Crystal record: FeCuAg4 (P6/mmm)

This crystal was built from CoCuZn4 (P6/mmm; itself made from Li2Pd by substitution) by replacing Co by Ni, then replacing Ni by Fe, then replacing Zn by Ag.

How was it computed?
VASP relaxed the cell in PBE, with PBE PAW potentials (Fe, Cu, Ag), a 520 eV cutoff, Gaussian smearing of 0.1 eV. A copy was also relaxed with the machine-learned potential PET-OMat-S.

Computing times, on virtual CPUs of a shared server
Method | k-points | One run
PBE (VASP) | 10×10×7 | 2.1 min on 6 CPUs
PET-OMat-S | n/a | under 1 s on 1 CPU
One run is the wall time to compute the 6-atom cell from scratch, at fixed geometry with those k-points, plus any analysis of its bands, orbitals and charges, which differs between methods.

A machine-learned potential finds that this structure, once disturbed, distorts and gains at least 114 meV per atom. The density of states is a broadened average over interpolated bands, and can be 20% or more from the value at the Fermi level itself. The spins were started parallel, and another order may lie lower.

What does the calculation predict?
Property | Method and value
Formation energy (eV/atom) | PBE gives 0.362, PET-OMat-S gives 0.362
Spin moment per atom (μB) | PBE gives 0.51
Volume per atom (Å³) | PBE gives 16.65, PET-OMat-S gives 16.66
Density of states at E_F (states/eV per atom) | PBE gives 0.73

It has no band gap in PBE, and the states at the Fermi level are mainly Fe d.

What is known of its stability?
At 0 K, PET-OMat-S finds it unstable, with imaginary vibration at the zone centre (down to 67i cm⁻¹). In PBE it is unstable against its elements.

Where are the atoms?
The crystal is hexagonal (P6/mmm). Its primitive cell in extended XYZ format, in Å:
6
Lattice="4.6259 0 0 -2.313 4.0062 0 0 0 5.3907" pbc="T T T"
Fe 0 0 0
Cu 0 0 2.695
Ag 0 2.671 1.348
Ag 2.313 1.335 1.348
Ag 0 2.671 4.042
Ag 2.313 1.335 4.042